Computed properties of Ge3Ga2Se6 (R3m)

Ge3Ga2Se6 was derived from Ge3Ga2Te6 (R3m; itself made from Ge3Bi2Te6 by substitution) by replacing Te by Se.

Method
rev-vdW-DF2: plane-wave DFT (VASP), gave the structure

Computing times, on virtual CPUs of a shared server
Method | k-points | One run
rev-vdW-DF2 (VASP) | 9×9×9 | 3.2 min on 16 CPUs
MS2 (VASP) | 9×9×9 | 24 min on 16 CPUs
One run is the wall time to compute the 11-atom cell from scratch, at fixed geometry with those k-points, plus any analysis of its bands, orbitals and charges, which differs between methods.

The density of states is a broadened average over interpolated bands, and can be 20% or more from the value at the Fermi level itself.

Structure
Trigonal, R3m (No. 160, hexagonal axes), with a = 3.807 Å, c = 59.754 Å
Ga 3a (0, 0, 0.9985), 3a (0, 0, 0.2753)
Ge 3a (0, 0, 0.4548), 3a (0, 0, 0.5484), 3a (0, 0, 0.7254)
Se 3a (0, 0, 0.0824), 3a (0, 0, 0.1922), 3a (0, 0, 0.3540), 3a (0, 0, 0.6370), 3a (0, 0, 0.8111), 3a (0, 0, 0.9200)

Properties
Formation energy (eV/atom): rev-vdW-DF2 gives −0.342
Volume per atom (Å³): rev-vdW-DF2 gives 22.72
Density of states within 0.4 eV of E_F (states/eV per atom): rev-vdW-DF2 gives 0.21

It has no band gap in rev-vdW-DF2.